Crystal record: Ag2B2Te3Se (C2)

This crystal was derived from AgBSe2 (I-42d) by replacing 75% of the Se by Te in an ordered pattern.

We optimised the atoms and lattice with plane-wave HSE06 in our DFT code, keeping the symmetry. For comparison we relaxed it with r2SCAN (our DFT code), the machine-learned potential SevenNet-l3i5 and PBEsol (our DFT code).

Computing times, on virtual CPUs of a shared Intel Xeon server
Method | k-points | One run
HSE06 (our DFT code) | 3×3×3 | 3 min on 1 CPU
PBEsol (our DFT code) | 6×6×6 | 3 min on 1 CPU
r2SCAN (our DFT code) | 6×6×6 | 3.7 min on 1 CPU
DD-r2SCANH (VASP) | 3×3×3 | not given
SevenNet-l3i5 | n/a | under 1 s on 1 CPU
One run is the wall time to compute the 8-atom cell from scratch, at fixed geometry with those k-points, plus any analysis of its bands, orbitals and charges, which differs between methods. One run of DD-r2SCANH (VASP) leaves out the run for its permittivity. Semilocal runs correct the energies, forces and stresses of HSE06 (our DFT code) for a coarse k-mesh, and a single run's time leaves them out.

Spin-orbit coupling is left out of the properties listed below, though the crystal holds Te. The HSE06 k-mesh is coarse, which can put its gap about 0.05 eV off.

Property | HSE06 | r2SCAN | SevenNet-l3i5 | PBEsol
Band gap (eV) | 1.83 | 1.36 | n/a | 0.88
Formation energy (eV/atom) | 0.042 | 0.080 | 0.103 | 0.136
Volume per atom (Å³) | 22.79 | 22.88 | 23.48 | 22.01
Bulk modulus (GPa) | n/a | n/a | 40 | 62
Harmonic-mean electron mass (m_e) | n/a | 0.242 | n/a | 0.225
Harmonic-mean hole mass (m_e) | n/a | 0.22 | n/a | 0.19
Shear modulus (GPa) | n/a | n/a | 15 | 24
Debye temperature from elasticity (K) | n/a | n/a | 182 | 225

In HSE06 the gap is direct.

At 0 K, HSE06 finds no imaginary vibration at the zone centre. In HSE06 it is unstable against its elements.

data_Ag2B2Te3Se
_symmetry_space_group_name_H-M 'C2'
_symmetry_Int_Tables_number 5
_cell_length_a 11.43
_cell_length_b 6.132
_cell_length_c 5.947
_cell_angle_alpha 90
_cell_angle_beta 118.96
_cell_angle_gamma 90
loop_
_atom_site_label
_atom_site_fract_x
_atom_site_fract_y
_atom_site_fract_z
B1 0.1199 0.3633 0.3851
Te1 0 0.541 0
Te2 0.2554 0.1259 0.3201
Se1 0 0.1955 0.5
Ag1 0.3842 0.3926 0.1267

Ag has 1 Se at 2.70 and 3 Te at 2.75 to 2.82 Å; B has 1 Se at 2.08 and 3 Te at 2.29 to 2.30 Å.